Relaxed structures: Pd2AuTe6

One point defect at a time was put into Pd2AuTe6: Te vacancy; Pd-on-Te antisite; H interstitial. The perfect cell has 27 atoms. Its lattice was held, and the atoms relaxed.

A neutral Te vacancy in Pd2AuTe6 (P-31m), 27-atom cell, relaxed in r2SCAN:
26
Lattice="-3.5666 6.1776 5.1758 -3.5666 -6.1776 5.1758 7.1332 0 5.1758" pbc="T T T"
Au 0.014 0 0.083
Te 4.162 0 3.085
Te -2.304 0 3.871
Te -2.35 -4.116 3.99
Te -2.35 4.116 3.99
Pd 0.013 -4.062 5.125
Au 0.061 0 5.129
Pd 0.013 4.062 5.125
Pd -3.533 -2.077 5.294
Pd -3.533 2.077 5.294
Te 2.431 0 6.386
Te -1.203 -2.265 6.625
Te -1.203 2.265 6.625
Te -4.524 0 6.755
Te -2.108 -4.035 8.789
Te -2.108 4.035 8.789
Te -2.7 0 8.976
Te 1.262 -2.053 9.097
Te 1.262 2.053 9.097
Pd 0.061 -4.129 10.284
Pd 0.061 4.129 10.284
Au -0.016 0 10.399
Te 2.291 -4.182 11.707
Te 2.291 4.182 11.707
Te -1.355 -1.944 11.788
Te -1.355 1.944 11.788

A neutral Te vacancy in Pd2AuTe6 (P-31m), 27-atom cell, relaxed in PBEsol:
26
Lattice="-3.5402 6.1317 5.0424 -3.5402 -6.1317 5.0424 7.0803 0 5.0424" pbc="T T T"
Te 3.969 0 3.158
Te 1.296 -2.072 3.59
Te 1.296 2.072 3.59
Te -2.357 0 3.724
Te -2.266 -4.094 3.809
Te -2.266 4.094 3.809
Pd 3.544 -2.011 5.006
Pd 3.544 2.011 5.006
Pd 0.06 -4.042 5.051
Pd -3.512 -2.062 5.083
Au 0.018 0 5.07
Pd -3.512 2.062 5.083
Pd 0.06 4.042 5.051
Te -1.19 -2.189 6.449
Te 2.403 0 6.398
Te -1.19 2.189 6.449
Te -4.568 0 6.507
Te 1.236 -2.091 8.754
Te -2.529 0 8.801
Te 1.236 2.091 8.754
Au -7.028 0 10.109
Au 0.019 0 10.12
Te 2.331 -4.128 11.375
Te 2.331 4.128 11.375
Te -1.22 -2.073 11.49
Te -1.22 2.073 11.49

A neutral Pd-on-Te antisite in Pd2AuTe6 (P-31m), 27-atom cell, relaxed in r2SCAN:
27
Lattice="-3.5666 6.1776 5.1758 -3.5666 -6.1776 5.1758 7.1332 0 5.1758" pbc="T T T"
Au 0.043 0 0.101
Pd 2.409 0 1.788
Te 4.518 0 3.444
Te -2.282 -4.163 3.939
Te -2.34 0 3.852
Te -2.282 4.163 3.939
Au 0.019 0 5.129
Pd -3.564 -2.093 5.19
Pd -3.564 2.093 5.19
Pd -0.045 -4.141 5.303
Pd -0.045 4.141 5.303
Te 2.393 0 6.389
Te 2.221 -3.959 6.642
Te -1.287 -2.198 6.594
Te -1.287 2.198 6.594
Te 2.221 3.959 6.642
Te -2.117 -4.221 8.613
Te -2.117 4.221 8.613
Te 1.309 -2.167 8.903
Te 1.309 2.167 8.903
Te -2.453 0 9.24
Pd 0.015 -4.138 10.246
Pd 0.015 4.138 10.246
Au -0.017 0 10.422
Te 2.288 -4.119 11.688
Te 2.351 0 11.726
Te 2.288 4.119 11.688

A neutral Pd-on-Te antisite in Pd2AuTe6 (P-31m), 27-atom cell, relaxed in PBEsol:
27
Lattice="-3.5402 6.1317 5.0424 -3.5402 -6.1317 5.0424 7.0803 0 5.0424" pbc="T T T"
Au 0.054 0 0.1
Te 1.386 -1.874 3.374
Te 1.386 1.874 3.374
Te 4.468 0 3.45
Te -2.405 0 3.703
Te -2.298 -4.087 3.8
Te -2.298 4.087 3.8
Au 0.015 0 5.009
Pd -0.03 -4.094 5.103
Pd -3.54 -2.048 5.07
Pd -3.54 2.048 5.07
Pd -0.03 4.094 5.103
Te -1.192 -2.134 6.408
Te 2.411 0 6.355
Te -1.192 2.134 6.408
Te 1.219 -2.109 8.709
Te 1.219 2.109 8.709
Te -2.544 0 8.856
Pd 0.003 -4.109 10.038
Pd 0.003 4.109 10.038
Au -0.021 0 10.104
Te 2.319 -4.054 11.441
Te -1.269 -2.147 11.422
Te -1.269 2.147 11.422
Te 2.319 4.054 11.441
Te 2.415 0 11.516
Pd -4.668 0 11.787

A neutral H interstitial in Pd2AuTe6 (P-31m), 27-atom cell, relaxed in r2SCAN:
28
Lattice="-3.5666 6.1776 5.1758 -3.5666 -6.1776 5.1758 7.1332 0 5.1758" pbc="T T T"
Au -0.001 0.02 0.055
Te 1.225 -2.189 3.723
Te 4.527 0.096 3.753
Te -2.455 0.031 3.856
Te 1.135 2.135 3.87
Te -2.331 4.103 3.9
Pd 0.015 -4.116 5.212
Pd 3.545 -2.002 5.165
Au -0.035 0.029 5.224
Pd -3.587 2.139 5.23
Pd 3.515 2.085 5.227
Pd -0.005 4.139 5.297
Te -1.26 -2.058 6.553
Te 2.386 -0.003 6.589
Te -1.336 2.219 6.734
Te 2.298 3.949 6.713
Te -5.729 1.768 8.853
Te 1.305 2.291 8.899
Te -2.392 -0.022 9.039
Te 1.166 -2.024 9.05
H 3.995 -2.881 9.176
Pd 3.482 -1.938 10.434
Au -0.031 0.066 10.4
Te 2.368 -4.041 11.733
Te -1.223 2.167 11.727
Te 2.353 0.112 11.752
Te 2.314 4.183 11.762
Te -4.545 0.038 11.933

A neutral H interstitial in Pd2AuTe6 (P-31m), 27-atom cell, relaxed in PBEsol:
28
Lattice="-3.5402 6.1317 5.0424 -3.5402 -6.1317 5.0424 7.0803 0 5.0424" pbc="T T T"
Au -0.006 0.017 0.064
Te 1.212 -2.094 3.698
Te -2.449 0.042 3.719
Te 4.581 0.056 3.699
Te 1.181 2.142 3.719
Te -2.318 4.042 3.721
Pd 0.006 -4.072 5.103
Pd 3.527 -2 5.096
Au -0.022 0.034 5.096
Pd -3.549 2.099 5.089
Pd 3.506 2.078 5.096
Pd -0.006 4.114 5.113
Te -1.265 -2.076 6.435
Te 2.403 0.027 6.471
Te -1.255 2.154 6.509
Te -5.69 1.805 8.631
Te 1.226 2.197 8.73
H 3.856 -2.784 8.772
Te 1.158 -2.048 8.765
Te -2.405 0.012 8.775
Pd 3.464 -1.946 10.143
Au -0.026 0.053 10.144
Te 2.316 -3.984 11.483
Te 2.387 0.082 11.487
Te -1.243 2.148 11.504
Te 2.328 4.101 11.492
Te -1.24 -2.117 11.553
Te -4.595 0.006 11.59
